Relaxed structures: LuScNi2Ga4

In LuScNi2Ga4, every Sc atom was replaced by Dy, Er or Hf. Each began in the structure of LuScNi2Ga4, and the atoms and the lattice relaxed within its symmetry.

LuScNi2Ga4 (Amm2), relaxed in PBEsol:
{"group": "Amm2", "cell": {"a": 6.437, "b": 4.022, "c": 9.579}, "sites": [["Ga", "4c", 0.196, 0, 0.6394], ["Ga", "4c", 0.2977, 0, 0.3622], ["Lu", "2b", 0.5, 0, 0.0746], ["Ni", "2a", 0, 0, 0.2062], ["Ni", "2b", 0.5, 0, 0.7917], ["Sc", "2a", 0, 0, 0.9245]]}

DyLuNi2Ga4 (Amm2), spin-polarized, not the ground state, relaxed in r2SCAN:
{"group": "Amm2", "cell": {"a": 6.599, "b": 4.07, "c": 9.953}, "sites": [["Dy", "2a", 0, 0, 0.9298], ["Ga", "4c", 0.1977, 0, 0.6448], ["Ga", "4c", 0.3059, 0, 0.3541], ["Lu", "2b", 0.5, 0, 0.0714], ["Ni", "2a", 0, 0, 0.211], ["Ni", "2b", 0.5, 0, 0.7899]]}

ErLuNi2Ga4 (Amm2), spin-polarized, relaxed in r2SCAN:
{"group": "Amm2", "cell": {"a": 6.566, "b": 4.065, "c": 9.877}, "sites": [["Er", "2a", 0, 0, 0.9285], ["Ga", "4c", 0.1973, 0, 0.6431], ["Ga", "4c", 0.3045, 0, 0.3563], ["Lu", "2b", 0.5, 0, 0.0727], ["Ni", "2a", 0, 0, 0.2093], ["Ni", "2b", 0.5, 0, 0.7906]]}

LuHfNi2Ga4 (Amm2), relaxed in r2SCAN:
{"group": "Amm2", "cell": {"a": 6.372, "b": 4.068, "c": 9.576}, "sites": [["Ga", "4c", 0.1964, 0, 0.6372], ["Ga", "4c", 0.2968, 0, 0.3648], ["Hf", "2a", 0, 0, 0.9233], ["Lu", "2b", 0.5, 0, 0.0757], ["Ni", "2a", 0, 0, 0.2043], ["Ni", "2b", 0.5, 0, 0.7927]]}
